Relaxed structures: In3GaAl3P7

In In3GaAl3P7, one In atom in 6 (site 1 of 3) was replaced by Cd, Hf or Pb. All runs used one cell of 28 atoms, in which the atoms and the lattice relaxed.

In3GaAl3P7 (Imm2), relaxed in HISS:
{"group": "Imm2", "cell": {"a": 3.971, "b": 3.973, "c": 39.475}, "sites": [["Al", "2a", 0, 0, 0.1406], ["Al", "2a", 0, 0, 0.4294], ["Al", "2a", 0, 0, 0.8623], ["Ga", "2a", 0, 0, 0.9964], ["In", "2a", 0, 0, 0.2901], ["In", "2a", 0, 0, 0.5684], ["In", "2a", 0, 0, 0.7127], ["P", "2b", 0, 0.5, 0.1075], ["P", "2b", 0, 0.5, 0.2515], ["P", "2b", 0, 0.5, 0.3959], ["P", "2b", 0, 0.5, 0.5295], ["P", "2b", 0, 0.5, 0.6737], ["P", "2b", 0, 0.5, 0.8292], ["P", "2b", 0, 0.5, 0.9628]]}

Cd substituting for In (site 1 of 3) in In3GaAl3P7 (Imm2), 1 in 6, relaxed in r2SCAN:
28
Lattice="3.9647 -3.9651 0 -3.9649 -3.9653 0 1.9823 -1.9825 -20.0934" pbc="T T T"
P 1.983 -7.93 -18.923
P 1.981 -3.966 -18.923
In 0 -3.965 -17.359
In 3.965 -3.965 -17.361
P -0.002 -5.949 -15.787
P 3.967 -5.947 -15.787
Al 1.982 -5.948 -14.474
Al 1.982 -1.983 -14.465
P 1.983 -7.926 -13.152
P 1.981 -3.97 -13.152
In 0 -3.965 -11.557
In 3.965 -3.965 -11.559
P 0.008 -5.949 -10.008
P 3.957 -5.946 -10.008
Cd 1.982 -5.948 -8.401
In 1.982 -1.983 -8.42
P -1.983 -3.97 -6.815
P 1.983 -3.961 -6.815
Al 0 -3.965 -5.508
Al 3.965 -3.965 -5.507
P 0.009 -5.947 -4.154
P -0.009 -1.983 -4.154
Al 1.982 -5.948 -2.816
Al 1.982 -1.983 -2.831
P -1.983 -3.968 -1.486
P 1.983 -3.962 -1.486
Ga 0 -3.965 -0.153
Ga 3.965 -3.965 -0.152

Cd substituting for In (site 1 of 3) in In3GaAl3P7 (Imm2), 1 in 6, relaxed in PBEsol:
28
Lattice="3.9524 -3.9529 0 -3.9524 -3.9529 0 1.9762 -1.9764 -20.0068" pbc="T T T"
P 1.978 -7.905 -18.837
P 1.975 -3.953 -18.837
In 0 -3.953 -17.281
In 3.952 -3.953 -17.284
P -0.002 -5.931 -15.719
P 3.955 -5.928 -15.719
Al 1.976 -5.929 -14.406
Al 1.976 -1.976 -14.398
P 1.978 -7.902 -13.084
P 1.975 -3.957 -13.084
In 0 -3.953 -11.499
In 3.952 -3.953 -11.502
P 0.019 -5.931 -9.956
P 3.934 -5.928 -9.956
Cd 1.976 -5.929 -8.365
In 1.976 -1.976 -8.39
P -1.977 -3.951 -6.805
P 1.977 -3.955 -6.805
Al 0 -3.953 -5.496
Al 3.952 -3.953 -5.494
P 0.009 -5.929 -4.144
P -0.009 -1.977 -4.144
Al 1.976 -5.929 -2.807
Al 1.976 -1.976 -2.823
P -1.976 -3.957 -1.478
P 1.977 -3.949 -1.478
Ga 0 -3.953 -0.15
Ga 3.952 -3.953 -0.149

Hf substituting for In (site 1 of 3) in In3GaAl3P7 (Imm2), 1 in 6, spin-polarized, relaxed in r2SCAN:
28
Lattice="3.9848 -3.9764 0 -3.9785 -3.9701 0 1.9924 -1.9882 -20.0036" pbc="T T T"
P 1.997 -7.948 -18.842
P 1.994 -3.975 -18.842
In 0.003 -3.973 -17.287
In 3.985 -3.976 -17.287
P 0.004 -5.96 -15.714
P 3.987 -5.963 -15.714
Al 1.995 -5.961 -14.411
Al 1.992 -1.988 -14.409
P 1.998 -7.948 -13.095
P 1.993 -3.975 -13.095
In 0.003 -3.973 -11.528
In 3.985 -3.976 -11.535
P 0.047 -5.963 -9.927
P 3.944 -5.96 -9.927
Hf 1.995 -5.961 -8.385
In 1.992 -1.988 -8.369
P 1.994 -4.015 -6.796
P -1.988 -3.932 -6.796
Al 0.003 -3.973 -5.46
Al 3.985 -3.976 -5.459
P 0.004 -5.96 -4.135
P 0.002 -1.986 -4.135
Al 1.995 -5.961 -2.808
Al 1.992 -1.988 -2.808
P -1.988 -3.971 -1.486
P 1.994 -3.976 -1.486
Ga 0.003 -3.973 -0.154
Ga 3.985 -3.976 -0.154

Hf substituting for In (site 1 of 3) in In3GaAl3P7 (Imm2), 1 in 6, spin-polarized, relaxed in PBEsol:
28
Lattice="3.9732 -3.9634 0 -3.9657 -3.9559 0 1.9866 -1.9817 -19.9297" pbc="T T T"
P 1.992 -7.921 -18.768
P 1.989 -3.962 -18.768
In 0.004 -3.96 -17.222
In 3.973 -3.963 -17.222
P 0.005 -5.939 -15.658
P 3.976 -5.943 -15.658
Al 1.99 -5.941 -14.356
Al 1.987 -1.982 -14.354
P 1.994 -7.92 -13.041
P 1.986 -3.962 -13.041
In 0.004 -3.96 -11.483
In 3.973 -3.963 -11.492
P 0.05 -5.944 -9.892
P 3.93 -5.939 -9.892
Hf 1.99 -5.941 -8.358
In 1.987 -1.982 -8.343
P 1.989 -4.004 -6.779
P -1.981 -3.915 -6.779
Al 0.004 -3.96 -5.444
Al 3.973 -3.963 -5.444
P 0.006 -5.94 -4.122
P 0.002 -1.979 -4.122
Al 1.99 -5.941 -2.797
Al 1.987 -1.982 -2.798
P -1.981 -3.957 -1.476
P 1.988 -3.962 -1.476
Ga 0.004 -3.96 -0.15
Ga 3.973 -3.963 -0.15

Pb substituting for In (site 1 of 3) in In3GaAl3P7 (Imm2), 1 in 6, relaxed in r2SCAN:
28
Lattice="4.0104 -3.9975 0 -4.0107 -3.9978 0 2.0052 -1.9987 -20.047" pbc="T T T"
P 2.006 -7.993 -18.875
P 2.004 -4 -18.875
In 0 -3.998 -17.327
In 4.01 -3.997 -17.33
P -0.011 -5.997 -15.768
P 4.021 -5.996 -15.768
Al 2.005 -5.996 -14.493
Al 2.005 -1.999 -14.449
P 2.005 -7.97 -13.164
P 2.005 -4.022 -13.164
In 0 -3.998 -11.606
In 4.01 -3.997 -11.604
P -0.167 -5.997 -10.067
P 0.166 -1.998 -10.067
Pb 2.005 -5.996 -8.481
In 2.005 -1.999 -8.33
P -2.006 -4.043 -6.715
P 2.005 -3.953 -6.715
Al 0 -3.998 -5.426
Al 4.01 -3.997 -5.425
P 0.011 -5.997 -4.102
P -0.012 -1.998 -4.102
Al 2.005 -5.996 -2.771
Al 2.005 -1.999 -2.791
P -2.006 -4.002 -1.462
P 2.006 -3.993 -1.462
Ga 0 -3.998 -0.14
Ga 4.01 -3.997 -0.136

Pb substituting for In (site 1 of 3) in In3GaAl3P7 (Imm2), 1 in 6, relaxed in PBEsol:
28
Lattice="4.0011 -3.9862 0 -4.0008 -3.9859 0 2.0006 -1.9931 -19.9516" pbc="T T T"
P 2.003 -7.97 -18.781
P 1.999 -3.989 -18.781
In 0 -3.986 -17.243
In 4.001 -3.986 -17.246
P -0.013 -5.98 -15.694
P 4.014 -5.978 -15.694
Al 2.001 -5.979 -14.428
Al 2.001 -1.993 -14.373
P 2 -7.944 -13.094
P 2.001 -4.014 -13.094
In 0 -3.986 -11.548
In 4.001 -3.986 -11.545
P -0.178 -5.98 -10.017
P 0.179 -1.993 -10.017
Pb 2.001 -5.979 -8.463
In 2.001 -1.993 -8.277
P -2.001 -4.016 -6.693
P 2.001 -3.956 -6.693
Al 0 -3.986 -5.405
Al 4.001 -3.986 -5.404
P 0.011 -5.98 -4.085
P -0.011 -1.993 -4.085
Al 2.001 -5.979 -2.758
Al 2.001 -1.993 -2.78
P -2.001 -3.991 -1.451
P 2.002 -3.981 -1.451
Ga 0 -3.986 -0.137
Ga 4.001 -3.986 -0.132
